Relaxed structures: ScTaO4

Biaxial strain was applied to ScTaO4 in the (001) plane. Positive strain is tensile. Indices refer to the conventional cell of the ordered crystal (Cmc21). The atoms and the rest of the lattice relaxed, so that the only stress is the imposed one.

ScTaO4 (Cmc21), +1% biaxial strain in the (001) plane, relaxed in PBEsol (Quantum ESPRESSO):
{"group": "Cmc2_1", "cell": {"a": 3.755, "b": 15.839, "c": 5.166}, "sites": [["O", "4a", 0, 0.1082, 0.82], ["O", "4a", 0, 0.2924, 0.4422], ["O", "4a", 0, 0.3288, 0.9379], ["O", "4a", 0, 0.4943, 0.5155], ["Sc", "4a", 0, 0.2123, 0.1265], ["Ta", "4a", 0, 0.411, 0.2246]]}

ScTaO4 (Cmc21), +2% biaxial strain in the (001) plane, relaxed in PBEsol (Quantum ESPRESSO):
{"group": "Cmc2_1", "cell": {"a": 3.793, "b": 15.995, "c": 5.139}, "sites": [["O", "4a", 0, 0.108, 0.8209], ["O", "4a", 0, 0.2925, 0.4427], ["O", "4a", 0, 0.3285, 0.94], ["O", "4a", 0, 0.4964, 0.5113], ["Sc", "4a", 0, 0.2133, 0.1246], ["Ta", "4a", 0, 0.4109, 0.2272]]}

ScTaO4 (Cmc21), +3% biaxial strain in the (001) plane, relaxed in PBEsol (Quantum ESPRESSO):
{"group": "Cmc2_1", "cell": {"a": 3.83, "b": 16.152, "c": 5.112}, "sites": [["O", "4a", 0, 0.1078, 0.8212], ["O", "4a", 0, 0.2922, 0.4426], ["O", "4a", 0, 0.3288, 0.9417], ["O", "4a", 0, 0.4976, 0.5108], ["Sc", "4a", 0, 0.2144, 0.1213], ["Ta", "4a", 0, 0.4108, 0.2292]]}

ScTaO4 (Cmc21), +3% biaxial strain in the (001) plane, other dimensions held, relaxed in PBEsol (Quantum ESPRESSO):
{"group": "Cmc2_1", "cell": {"a": 3.83, "b": 16.152, "c": 5.193}, "sites": [["O", "4a", 0, 0.1075, 0.8198], ["O", "4a", 0, 0.2923, 0.4416], ["O", "4a", 0, 0.3292, 0.9459], ["O", "4a", 0, 0.4973, 0.5118], ["Sc", "4a", 0, 0.2153, 0.1185], ["Ta", "4a", 0, 0.4115, 0.2291]]}
